Relaxed structures: Hf2TiSe3Te3

Sheets with different numbers of layers were taken from layered Hf2TiSe3Te3, stacked as in the bulk. Each sheet stands free in vacuum, and its atoms and in-plane lattice relaxed.

A sheet of Hf2TiSe3Te3 (Cm), 1 layer, relaxed in PBE+D3(BJ) (VASP):
9
Lattice="9.9762 0.0109 0 -0.6918 3.6393 0 0 0 16.5258" pbc="T T F"
Te 7.103 3.236 6.474
Se 0.751 2.028 6.63
Se 4.326 0.822 6.703
Hf 0.07 0.013 8.209
Ti 6.362 1.209 8.221
Hf 2.857 2.428 8.217
Se 2.149 0.408 9.825
Te 8.487 1.613 10.025
Te 5.032 2.842 10.048

A sheet of Hf2TiSe3Te3 (Cm), 2 layers, relaxed in PBE+D3(BJ) (VASP):
18
Lattice="9.9515 0.0064 0 -0.6917 3.639 0 0 0 22.8301" pbc="T T F"
Te 7.081 3.231 6.445
Se 0.747 2.027 6.601
Se 4.312 0.82 6.69
Hf 0.067 0.013 8.185
Ti 6.352 1.208 8.211
Hf 2.839 2.425 8.198
Se 2.137 0.406 9.812
Te 8.48 1.612 9.998
Te 5.025 2.84 10.004
Te 4.164 0.792 12.828
Se 0.7 2.018 12.998
Se 7.075 3.23 12.974
Ti 2.725 2.403 14.533
Hf 9.197 3.634 14.527
Hf 6.419 1.22 14.564
Se 8.505 1.617 16.149
Te 2.095 0.398 16.367
Te 4.842 2.806 16.364
